Relaxed structures: In3P2As

Biaxial strain was applied to In3P2As in the (0001) plane. Positive strain is tensile. The atoms and the rest of the lattice relaxed, so that the only stress is the imposed one.

In3P2As (P3m1), relaxed in LDA (Quantum ESPRESSO):
{"group": "P3m1", "cell": {"a": 4.154, "c": 20.501}, "sites": [["As", "1a", 0, 0, 0.9586], ["As", "1c", "2/3", "1/3", 0.7859], ["In", "1a", 0, 0, 0.1679], ["In", "1a", 0, 0, 0.495], ["In", "1a", 0, 0, 0.8316], ["In", "1c", "2/3", "1/3", 0.0045], ["In", "1c", "2/3", "1/3", 0.3314], ["In", "1c", "2/3", "1/3", 0.6586], ["P", "1a", 0, 0, 0.2913], ["P", "1a", 0, 0, 0.6186], ["P", "1c", "2/3", "1/3", 0.1277], ["P", "1c", "2/3", "1/3", 0.4549]]}

In3P2As (P3m1), relaxed in PBE+D3 (VASP):
{"group": "P3m1", "cell": {"a": 4.226, "c": 20.851}, "sites": [["As", "1a", 0, 0, 0.9587], ["As", "1c", "2/3", "1/3", 0.7859], ["In", "1a", 0, 0, 0.1679], ["In", "1a", 0, 0, 0.495], ["In", "1a", 0, 0, 0.8316], ["In", "1c", "2/3", "1/3", 0.0046], ["In", "1c", "2/3", "1/3", 0.3314], ["In", "1c", "2/3", "1/3", 0.6584], ["P", "1a", 0, 0, 0.2913], ["P", "1a", 0, 0, 0.6184], ["P", "1c", "2/3", "1/3", 0.1278], ["P", "1c", "2/3", "1/3", 0.4548]]}

In3P2As (P3m1), -2% biaxial strain in the (0001) plane, relaxed in LDA (Quantum ESPRESSO):
{"group": "P3m1", "cell": {"a": 4.07, "c": 20.743}, "sites": [["As", "1a", 0, 0, 0.9576], ["As", "1c", "2/3", "1/3", 0.7848], ["In", "1a", 0, 0, 0.1688], ["In", "1a", 0, 0, 0.4959], ["In", "1a", 0, 0, 0.8326], ["In", "1c", "2/3", "1/3", 0.0055], ["In", "1c", "2/3", "1/3", 0.3324], ["In", "1c", "2/3", "1/3", 0.6594], ["P", "1a", 0, 0, 0.2904], ["P", "1a", 0, 0, 0.6176], ["P", "1c", "2/3", "1/3", 0.1268], ["P", "1c", "2/3", "1/3", 0.4539]]}

In3P2As (P3m1), -2% biaxial strain in the (0001) plane, relaxed in PBE+D3 (VASP):
{"group": "P3m1", "cell": {"a": 4.141, "c": 21.074}, "sites": [["As", "1a", 0, 0, 0.9578], ["As", "1c", "2/3", "1/3", 0.7848], ["In", "1a", 0, 0, 0.1688], ["In", "1a", 0, 0, 0.4958], ["In", "1a", 0, 0, 0.8326], ["In", "1c", "2/3", "1/3", 0.0056], ["In", "1c", "2/3", "1/3", 0.3323], ["In", "1c", "2/3", "1/3", 0.6592], ["P", "1a", 0, 0, 0.2905], ["P", "1a", 0, 0, 0.6175], ["P", "1c", "2/3", "1/3", 0.127], ["P", "1c", "2/3", "1/3", 0.4539]]}

In3P2As (P3m1), -1% biaxial strain in the (0001) plane, relaxed in LDA (Quantum ESPRESSO):
{"group": "P3m1", "cell": {"a": 4.112, "c": 20.619}, "sites": [["As", "1a", 0, 0, 0.9581], ["As", "1c", "2/3", "1/3", 0.7854], ["In", "1a", 0, 0, 0.1683], ["In", "1a", 0, 0, 0.4955], ["In", "1a", 0, 0, 0.8321], ["In", "1c", "2/3", "1/3", 0.005], ["In", "1c", "2/3", "1/3", 0.3319], ["In", "1c", "2/3", "1/3", 0.659], ["P", "1a", 0, 0, 0.2909], ["P", "1a", 0, 0, 0.6181], ["P", "1c", "2/3", "1/3", 0.1273], ["P", "1c", "2/3", "1/3", 0.4544]]}

In3P2As (P3m1), -1% biaxial strain in the (0001) plane, relaxed in PBE+D3 (VASP):
{"group": "P3m1", "cell": {"a": 4.183, "c": 20.96}, "sites": [["As", "1a", 0, 0, 0.9583], ["As", "1c", "2/3", "1/3", 0.7853], ["In", "1a", 0, 0, 0.1684], ["In", "1a", 0, 0, 0.4954], ["In", "1a", 0, 0, 0.832], ["In", "1c", "2/3", "1/3", 0.0051], ["In", "1c", "2/3", "1/3", 0.3318], ["In", "1c", "2/3", "1/3", 0.6588], ["P", "1a", 0, 0, 0.2909], ["P", "1a", 0, 0, 0.618], ["P", "1c", "2/3", "1/3", 0.1274], ["P", "1c", "2/3", "1/3", 0.4544]]}

In3P2As (P3m1), +1% biaxial strain in the (0001) plane, relaxed in LDA (Quantum ESPRESSO):
{"group": "P3m1", "cell": {"a": 4.195, "c": 20.388}, "sites": [["As", "1a", 0, 0, 0.9591], ["As", "1c", "2/3", "1/3", 0.7864], ["In", "1a", 0, 0, 0.1674], ["In", "1a", 0, 0, 0.4946], ["In", "1a", 0, 0, 0.8311], ["In", "1c", "2/3", "1/3", 0.0039], ["In", "1c", "2/3", "1/3", 0.331], ["In", "1c", "2/3", "1/3", 0.6582], ["P", "1a", 0, 0, 0.2917], ["P", "1a", 0, 0, 0.619], ["P", "1c", "2/3", "1/3", 0.1281], ["P", "1c", "2/3", "1/3", 0.4553]]}

In3P2As (P3m1), +1% biaxial strain in the (0001) plane, relaxed in PBE+D3 (VASP):
{"group": "P3m1", "cell": {"a": 4.268, "c": 20.747}, "sites": [["As", "1a", 0, 0, 0.9592], ["As", "1c", "2/3", "1/3", 0.7863], ["In", "1a", 0, 0, 0.1675], ["In", "1a", 0, 0, 0.4946], ["In", "1a", 0, 0, 0.8311], ["In", "1c", "2/3", "1/3", 0.0042], ["In", "1c", "2/3", "1/3", 0.331], ["In", "1c", "2/3", "1/3", 0.658], ["P", "1a", 0, 0, 0.2917], ["P", "1a", 0, 0, 0.6189], ["P", "1c", "2/3", "1/3", 0.1282], ["P", "1c", "2/3", "1/3", 0.4553]]}

In3P2As (P3m1), +2% biaxial strain in the (0001) plane, relaxed in LDA (Quantum ESPRESSO):
{"group": "P3m1", "cell": {"a": 4.237, "c": 20.277}, "sites": [["As", "1a", 0, 0, 0.9595], ["As", "1c", "2/3", "1/3", 0.7869], ["In", "1a", 0, 0, 0.167], ["In", "1a", 0, 0, 0.4942], ["In", "1a", 0, 0, 0.8306], ["In", "1c", "2/3", "1/3", 0.0034], ["In", "1c", "2/3", "1/3", 0.3306], ["In", "1c", "2/3", "1/3", 0.6578], ["P", "1a", 0, 0, 0.2921], ["P", "1a", 0, 0, 0.6195], ["P", "1c", "2/3", "1/3", 0.1284], ["P", "1c", "2/3", "1/3", 0.4558]]}

In3P2As (P3m1), +2% biaxial strain in the (0001) plane, relaxed in PBE+D3 (VASP):
{"group": "P3m1", "cell": {"a": 4.31, "c": 20.654}, "sites": [["As", "1a", 0, 0, 0.9595], ["As", "1c", "2/3", "1/3", 0.7868], ["In", "1a", 0, 0, 0.1671], ["In", "1a", 0, 0, 0.4942], ["In", "1a", 0, 0, 0.8307], ["In", "1c", "2/3", "1/3", 0.0038], ["In", "1c", "2/3", "1/3", 0.3307], ["In", "1c", "2/3", "1/3", 0.6576], ["P", "1a", 0, 0, 0.2921], ["P", "1a", 0, 0, 0.6193], ["P", "1c", "2/3", "1/3", 0.1285], ["P", "1c", "2/3", "1/3", 0.4556]]}

In3P2As (P3m1), +2% biaxial strain in the (0001) plane, other dimensions held, relaxed in LDA (Quantum ESPRESSO):
{"group": "P3m1", "cell": {"a": 4.237, "c": 20.501}, "sites": [["As", "1a", 0, 0, 0.9592], ["As", "1c", "2/3", "1/3", 0.7866], ["In", "1a", 0, 0, 0.1674], ["In", "1a", 0, 0, 0.4945], ["In", "1a", 0, 0, 0.831], ["In", "1c", "2/3", "1/3", 0.0039], ["In", "1c", "2/3", "1/3", 0.3309], ["In", "1c", "2/3", "1/3", 0.658], ["P", "1a", 0, 0, 0.2918], ["P", "1a", 0, 0, 0.6191], ["P", "1c", "2/3", "1/3", 0.1281], ["P", "1c", "2/3", "1/3", 0.4554]]}

In3P2As (P3m1), +2% biaxial strain in the (0001) plane, other dimensions held, relaxed in PBE+D3 (VASP):
{"group": "P3m1", "cell": {"a": 4.31, "c": 20.85}, "sites": [["As", "1a", 0, 0, 0.9593], ["As", "1c", "2/3", "1/3", 0.7865], ["In", "1a", 0, 0, 0.1675], ["In", "1a", 0, 0, 0.4944], ["In", "1a", 0, 0, 0.831], ["In", "1c", "2/3", "1/3", 0.0042], ["In", "1c", "2/3", "1/3", 0.3309], ["In", "1c", "2/3", "1/3", 0.6578], ["P", "1a", 0, 0, 0.2918], ["P", "1a", 0, 0, 0.6189], ["P", "1c", "2/3", "1/3", 0.1283], ["P", "1c", "2/3", "1/3", 0.4553]]}
